Al4ISe2S (Cm)

Al4ISe2S was modelled from In4TeSe2S (Cm; itself made from InTe by substitution) by replacing Te by I, then replacing In by Al.

PBE: plane-wave DFT (VASP), gave the structure
PET-MAD-S 1.6: machine-learned potential, relaxed for itself

Computing times, on virtual CPUs of a shared server
Method | k-points | One run
PBE (VASP) | 7×7×6 | 3.6 min on 2 CPUs
PET-MAD-S 1.6 | n/a | under 1 s on 1 CPU
One run is the wall time to compute the 8-atom cell from scratch, at fixed geometry with those k-points, plus any analysis of its bands, orbitals and charges, which differs between methods.

An atom moved by 0.9 Å as the cell relaxed, so its bonds may not be those that it was built with. The cell's proportions changed by 51% as it relaxed. A machine-learned potential finds that this structure, once disturbed, distorts and gains at least 71 meV per atom. The density of states is a broadened average over interpolated bands, and can be 20% or more from the value at the Fermi level itself. The formation energy's elemental references include the I2 molecule and the S8 molecule.

The crystal is monoclinic (Cm). Its primitive cell in JSON:
{"lattice_angstrom": [[5.8707, -2.9649, 0.2654], [5.8707, 2.9649, 0.2654], [-5.6277, 0.0, 6.9388]], "species": ["S", "Se", "Se", "Al", "Al", "Al", "Al", "I"], "fractional": [[0.3431, 0.3431, 0.4848], [0.639, 0.639, 0.4517], [0.8398, 0.8398, 0.1986], [0.7968, 0.3124, 0.1035], [0.3124, 0.7968, 0.1035], [0.2345, 0.7096, 0.4507], [0.7096, 0.2345, 0.4507], [0.1249, 0.1249, 0.7565]]}

Property | PBE | PET-MAD-S 1.6
Formation energy (eV/atom) | −0.342 | −0.394
Volume per atom (Å³) | 31.30 | 30.24
Density of states at E_F (states/eV per atom) | 0.21 | n/a

It has no band gap in PBE. Local-orbital LDA in the program SIESTA has no result, as it relaxes the crystal to another structure.

At 0 K, PET-MAD-S 1.6 finds it unstable, with imaginary vibration at the zone centre (down to 80i cm⁻¹).